Relaxed structures: TiSnS3Se

In TiSnS3Se, one Se atom in 4 was replaced by As or Te. All runs used one cell of 24 atoms, in which the atoms and the lattice relaxed.

As substituting for Se in TiSnS3Se (P3m1), 1 in 4, spin-polarized, relaxed in PBE+D3(BJ) (VASP):
{"group": "P3m1", "cell": {"a": 7.134, "c": 11.313}, "sites": [["As", "1a", 0, 0, 0.1315], ["S", "1a", 0, 0, 0.6344], ["S", "1b", "1/3", "2/3", 0.3674], ["S", "1b", "1/3", "2/3", 0.8777], ["S", "3d", 0.3313, 0.1656, 0.366], ["S", "3d", 0.3342, 0.1671, 0.878], ["S", "3d", 0.5004, 0.0008, 0.634], ["Se", "3d", 0.5007, 0.0014, 0.1295], ["Sn", "1c", "2/3", "1/3", 0.4993], ["Sn", "3d", 0.1666, 0.3333, 0.501], ["Ti", "1c", "2/3", "1/3", 0.9909], ["Ti", "3d", 0.1659, 0.3319, 0.9911]]}

Te substituting for Se in TiSnS3Se (P3m1), 1 in 4, relaxed in PBE+D3(BJ) (VASP):
{"group": "P3m1", "cell": {"a": 7.129, "c": 11.681}, "sites": [["S", "1a", 0, 0, 0.6344], ["S", "1b", "1/3", "2/3", 0.3748], ["S", "1b", "1/3", "2/3", 0.8706], ["S", "3d", 0.0023, 0.5012, 0.6359], ["S", "3d", 0.3314, 0.1657, 0.8753], ["S", "3d", 0.337, 0.1685, 0.3764], ["Se", "3d", 0.5005, 0.001, 0.1201], ["Sn", "1c", "2/3", "1/3", 0.5092], ["Sn", "3d", 0.1668, 0.3336, 0.5051], ["Te", "1a", 0, 0, 0.1409], ["Ti", "1c", "2/3", "1/3", 0.9845], ["Ti", "3d", 0.1704, 0.3408, 0.9823]]}
